Relaxed structures: Lu4O3S3

In Lu4O3S3, every S atom was replaced by Se or Te. Each began in the structure of Lu4O3S3, and the atoms and the lattice relaxed within its symmetry.

Lu4O3Se3 (Cm), held on the lattice of Lu4O3S3, relaxed in PBE (VASP):
{"group": "Cm", "cell": {"a": 17.076, "b": 3.679, "c": 7.014, "beta": 111.16}, "sites": [["Lu", "2a", 0.0443, 0, 0.9437], ["Lu", "2a", 0.1548, 0.5, 0.4104], ["Lu", "2a", 0.3445, 0.5, 0.984], ["Lu", "2a", 0.4009, 0, 0.5852], ["O", "2a", 0.032, 0.5, 0.781], ["O", "2a", 0.1277, 0, 0.2512], ["O", "2a", 0.4084, 0.5, 0.77], ["Se", "2a", 0.2265, 0, 0.7526], ["Se", "2a", 0.2943, 0.5, 0.3112], ["Se", "2a", 0.4666, 0, 0.2108]]}
